Crystal record: VTaS4 (P-6m2)

This crystal was built from FeTaS4 (P-6m2; itself made from MoS2 by substitution) by replacing Fe by V.

Structure relaxed by PBE+D3(BJ) in the program VASP. Also run on that structure: LAK (VASP) and LDA (GPAW).

Computing times, on virtual CPUs of a shared server
Method | k-points | One run
PBE+D3(BJ) (VASP) | 12×12×3 | not given
LDA (GPAW) | 12×12×3 | 2.6 min on 4 CPUs
LAK (VASP) | 12×12×3 | not given
One run is the wall time to compute the 6-atom cell from scratch, at fixed geometry with those k-points, plus any analysis of its bands, orbitals and charges, which differs between methods.

The density of states is a broadened average over interpolated bands, and can be 20% or more from the value at the Fermi level itself. The formation energy's elemental references include the S8 molecule. The spins were started parallel, and another order may lie lower.

The crystal is hexagonal (P-6m2). Its primitive cell in POSCAR format:
VTaS4
1.0
3.23 0 0
-1.615 2.7972 0
0 0 11.7965
S V Ta
4 1 1
Direct
0.6667 0.3333 0.3763
0.3333 0.6667 0.1349
0.6667 0.3333 0.6237
0.3333 0.6667 0.8651
0.3333 0.6667 0.5
0.6667 0.3333 0

Property | Method and value
Formation energy (eV/atom) | PBE+D3(BJ) gives −1.058
Spin moment per atom (μB) | PBE+D3(BJ) gives 0.15, LAK gives 0.16, LDA gives 0.11
Volume per atom (Å³) | PBE+D3(BJ) gives 17.76
Density of states at E_F (states/eV per atom) | PBE+D3(BJ) gives 0.59, LAK gives 0.37, LDA gives 0.76

It has no band gap in PBE+D3(BJ), and the states at the Fermi level are mainly Ta d, V d and S p.